Relaxed structures: SiSe2

In SiSe2 at 6 GPa, every Se atom was replaced by O, S or Te. Each began in the structure of SiSe2, and the atoms and the lattice relaxed at 6 GPa within its symmetry.

SiSe2 (Ibam), at 6 GPa, relaxed in r2SCAN+D3(BJ) (our DFT code):
{"group": "Ibam", "cell": {"a": 5.524, "b": 8.612, "c": 5.652}, "sites": [["Se", "8j", 0.2417, 0.1331, 0.5], ["Si", "4a", 0, 0, 0.25]]}

SiSe2 (Ibam), at 6 GPa, relaxed in optB86b-vdW (VASP):
{"group": "Ibam", "cell": {"a": 5.591, "b": 8.367, "c": 5.705}, "sites": [["Se", "8j", 0.2456, 0.1363, 0.5], ["Si", "4a", 0, 0, 0.25]]}

SiSe2 (Ibam), at 6 GPa, relaxed in r2SCAN+D4 (VASP):
{"group": "Ibam", "cell": {"a": 5.538, "b": 8.621, "c": 5.659}, "sites": [["Se", "8j", 0.241, 0.133, 0.5], ["Si", "4a", 0, 0, 0.25]]}

SiSe2 (Ibam), at 6 GPa, relaxed in SCAN+rVV10 (VASP):
{"group": "Ibam", "cell": {"a": 5.57, "b": 8.556, "c": 5.678}, "sites": [["Se", "8j", 0.2406, 0.1329, 0.5], ["Si", "4a", 0, 0, 0.25]]}

SiSe2 (Ibam), at 6 GPa, relaxed in HSE06+D3(BJ) (our DFT code):
{"group": "Ibam", "cell": {"a": 5.519, "b": 8.262, "c": 5.633}, "sites": [["Se", "8j", 0.2444, 0.1355, 0.5], ["Si", "4a", 0, 0, 0.25]]}

SiS2 (Ibam), at 6 GPa, relaxed in r2SCAN+D3(BJ) (our DFT code):
{"group": "Ibam", "cell": {"a": 5.084, "b": 8.627, "c": 5.369}, "sites": [["S", "8j", 0.2361, 0.1274, 0.5], ["Si", "4a", 0, 0, 0.25]]}

SiS2 (Ibam), at 6 GPa, relaxed in rVV10 (our DFT code):
{"group": "Ibam", "cell": {"a": 5.111, "b": 8.639, "c": 5.437}, "sites": [["S", "8j", 0.2379, 0.1281, 0.5], ["Si", "4a", 0, 0, 0.25]]}

SiS2 (Ibam), at 6 GPa, relaxed in optB86b-vdW (VASP):
{"group": "Ibam", "cell": {"a": 5.199, "b": 8.292, "c": 5.423}, "sites": [["S", "8j", 0.2377, 0.1297, 0.5], ["Si", "4a", 0, 0, 0.25]]}

SiS2 (Ibam), at 6 GPa, relaxed in SCAN+rVV10 (VASP):
{"group": "Ibam", "cell": {"a": 5.094, "b": 8.633, "c": 5.376}, "sites": [["S", "8j", 0.2353, 0.1269, 0.5], ["Si", "4a", 0, 0, 0.25]]}

SiS2 (Ibam), at 6 GPa, relaxed in HSE06+D3(BJ) (our DFT code):
{"group": "Ibam", "cell": {"a": 5.124, "b": 8.277, "c": 5.368}, "sites": [["S", "8j", 0.2373, 0.1292, 0.5], ["Si", "4a", 0, 0, 0.25]]}

SiTe2 (Ibam), at 6 GPa, relaxed in r2SCAN+D3(BJ) (our DFT code):
{"group": "Ibam", "cell": {"a": 4.386, "b": 11.937, "c": 6.107}, "sites": [["Si", "4a", 0, 0, 0.25], ["Te", "8j", 0.2179, 0.369, 0]]}

SiTe2 (Ibam), at 6 GPa, relaxed in rVV10 (our DFT code):
{"group": "Ibam", "cell": {"a": 4.457, "b": 11.907, "c": 6.162}, "sites": [["Si", "4a", 0, 0, 0.25], ["Te", "8j", 0.2107, 0.3661, 0]]}

SiTe2 (Ibam), at 6 GPa, relaxed in optB86b-vdW (VASP):
{"group": "Ibam", "cell": {"a": 4.237, "b": 11.962, "c": 6.143}, "sites": [["Si", "4a", 0, 0, 0.25], ["Te", "8j", 0.2018, 0.3657, 0]]}

SiTe2 (Ibam), at 6 GPa, relaxed in r2SCAN+D4 (VASP):
{"group": "Ibam", "cell": {"a": 4.396, "b": 11.968, "c": 6.119}, "sites": [["Si", "4a", 0, 0, 0.25], ["Te", "8j", 0.2187, 0.3692, 0]]}

SiTe2 (Ibam), at 6 GPa, relaxed in SCAN+rVV10 (VASP):
{"group": "Ibam", "cell": {"a": 4.346, "b": 11.943, "c": 6.1}, "sites": [["Si", "4a", 0, 0, 0.25], ["Te", "8j", 0.2127, 0.3683, 0]]}

SiTe2 (Ibam), at 6 GPa, relaxed in HSE06+D3(BJ) (our DFT code):
{"group": "Ibam", "cell": {"a": 4.133, "b": 11.878, "c": 6.05}, "sites": [["Si", "4a", 0, 0, 0.25], ["Te", "8j", 0.2054, 0.3672, 0]]}

SiTe2 (Ibam), at 6 GPa, relaxed in LDA (CP2K):
{"group": "Ibam", "cell": {"a": 4.236, "b": 11.808, "c": 6.088}, "sites": [["Si", "4a", 0, 0, 0.25], ["Te", "8j", 0.2041, 0.3661, 0]]}
